Relaxed structures: BaSr4Ca8

Films of BaSr4Ca8 were cut with (001), (010), (100) or (110) faces. Each has the bulk's composition, and bare surfaces. Indices refer to the conventional cell of the ordered crystal (C2/m). The in-plane lattice was held at the bulk's, and all atoms relaxed.

The (001) surface of BaSr4Ca8 (C2/m), 16.4 Å film, relaxed in PBEsol:
13
Lattice="6.9306 0 0 -2.3186 5.1733 0 0 0 28.1133" pbc="T T F"
Sr 0.947 0.424 6.422
Ca 4.469 2.003 7.868
Ca 1.03 3.568 8.937
Ca 4.523 5.133 10.144
Sr 3.33 1.492 11.472
Ca -0.072 3.074 12.683
Ba 3.442 4.649 14.057
Ca 2.345 1.051 15.431
Sr -1.057 2.632 16.641
Ca 2.362 4.165 17.969
Ca 1.242 0.557 19.176
Ca 4.734 2.122 20.245
Sr 1.326 3.7 21.692

The (001) surface of BaSr4Ca8 (C2/m), 16.4 Å film, relaxed in r2SCAN:
13
Lattice="7.1042 0.0146 0 -2.3659 5.2787 0 0 0 28.1133" pbc="T T F"
Sr 1.066 0.478 6.256
Ca 4.673 2.094 7.711
Ca 1.136 3.679 8.813
Ca 4.705 5.278 10.041
Sr 3.453 1.547 11.393
Ca -0.049 3.148 12.638
Ba 3.538 4.755 14.057
Ca 2.387 1.07 15.476
Sr -1.115 2.67 16.72
Ca 2.371 4.232 18.072
Ca 1.202 0.539 19.3
Ca 4.769 2.137 20.402
Sr 1.272 3.74 21.858

The (010) surface of BaSr4Ca8 (C2/m), 8.5 Å film, relaxed in PBEsol:
39
Lattice="16.4588 0 0 -0.9852 12.6104 0 0 0 18.6692" pbc="T T F"
Ba -0.493 6.305 6.218
Sr 2.469 1.61 6.403
Sr 7.243 4.283 6.431
Sr 8.231 8.327 6.431
Sr 13.005 11 6.403
Ca 14.906 2.333 6.626
Ca 0.567 10.277 6.626
Ca 6.295 0.365 6.654
Ca 11.19 3.394 6.669
Ca 4.283 9.216 6.669
Ca 9.179 12.245 6.654
Ca 3.477 5.44 6.783
Ca 11.997 7.17 6.783
Ba 0 0 9.335
Ca 12.551 0.885 9.335
Sr 8.703 1.968 9.335
Ca 4.841 2.901 9.335
Ca 0.995 3.908 9.335
Sr 13.602 4.781 9.335
Ca 9.6 5.833 9.335
Ca 5.873 6.778 9.335
Sr 1.872 7.829 9.335
Ca 14.479 8.703 9.335
Ca 10.632 9.709 9.335
Sr 6.771 10.642 9.335
Ca 2.922 11.725 9.335
Ca 3.477 5.44 11.887
Ca 11.997 7.17 11.887
Ca 6.295 0.365 12.015
Ca 14.906 2.333 12.043
Ca 11.19 3.394 12
Ca 4.283 9.216 12
Ca 0.567 10.277 12.043
Ca 9.179 12.245 12.015
Sr 7.243 4.283 12.238
Sr 8.231 8.327 12.238
Sr 2.469 1.61 12.266
Sr 13.005 11 12.266
Ba -0.493 6.305 12.451

The (010) surface of BaSr4Ca8 (C2/m), 8.5 Å film, relaxed in r2SCAN:
39
Lattice="16.9348 -0.0169 0 -1.0266 12.9369 0 0 0 18.6692" pbc="T T F"
Ba -0.513 6.468 6.12
Sr 2.548 1.674 6.345
Sr 13.36 11.246 6.345
Sr 7.442 4.374 6.372
Sr 8.467 8.546 6.372
Ca 6.471 0.347 6.613
Ca 15.31 2.361 6.582
Ca 11.514 3.482 6.648
Ca 4.395 9.438 6.648
Ca 0.598 10.559 6.582
Ca 9.437 12.573 6.613
Ca 3.589 5.581 6.774
Ca 12.319 7.339 6.774
Ba 0 0 9.335
Ca 12.9 0.894 9.335
Sr 8.94 2.017 9.335
Ca 4.973 2.955 9.335
Ca 1.021 4.016 9.335
Sr 14.015 4.887 9.335
Ca 9.853 5.98 9.335
Ca 6.055 6.94 9.335
Sr 1.893 8.033 9.335
Ca 14.887 8.904 9.335
Ca 10.935 9.965 9.335
Sr 6.968 10.903 9.335
Ca 3.008 12.026 9.335
Ca 3.589 5.581 11.895
Ca 12.319 7.339 11.895
Ca 11.514 3.482 12.021
Ca 4.395 9.438 12.021
Ca 6.471 0.347 12.056
Ca 15.31 2.361 12.087
Ca 0.598 10.559 12.087
Ca 9.437 12.573 12.056
Sr 2.548 1.674 12.324
Sr 7.442 4.374 12.297
Sr 8.467 8.546 12.297
Sr 13.36 11.246 12.324
Ba -0.513 6.468 12.549

The (110) surface of BaSr4Ca8 (C2/m), 15.5 Å film, relaxed in PBEsol:
39
Lattice="16.4588 0 0 -0.4926 6.913 0 0 0 28.1291" pbc="T T F"
Ca 5.869 6.46 6.699
Sr 2.504 0.755 6.876
Ca 14.842 1.031 7.427
Ca 11.057 1.912 7.771
Sr 7.25 3.013 8.117
Ca 3.545 4.094 8.66
Ba 16.042 4.613 8.693
Ca 11.987 5.432 9.248
Sr 8.197 6.462 9.768
Ca 4.816 0.558 10.092
Ca 1.024 1.313 10.422
Sr 13.457 2.048 10.81
Ca 9.684 3.036 11.281
Ca 5.802 3.942 11.717
Sr 1.971 4.926 12.137
Ca 14.439 5.618 12.367
Ca 10.648 6.501 12.836
Sr 7.209 0.519 13.293
Ca 3.447 1.482 13.708
Ba 15.966 2.264 14.065
Ca 12.027 3.045 14.421
Sr 8.264 4.009 14.836
Ca 4.333 4.94 15.293
Ca 0.542 5.823 15.762
Sr 13.01 6.515 15.992
Ca 9.671 0.586 16.412
Ca 5.79 1.492 16.848
Sr 2.017 2.48 17.319
Ca 14.45 3.214 17.707
Ca 10.658 3.969 18.038
Sr 6.784 4.979 18.361
Ca 2.995 6.009 18.881
Ba 15.397 6.828 19.437
Ca 11.928 0.434 19.469
Sr 8.224 1.515 20.013
Ca 4.417 2.616 20.358
Ca 0.632 3.497 20.702
Sr 12.969 3.773 21.253
Ca 9.112 4.981 21.43
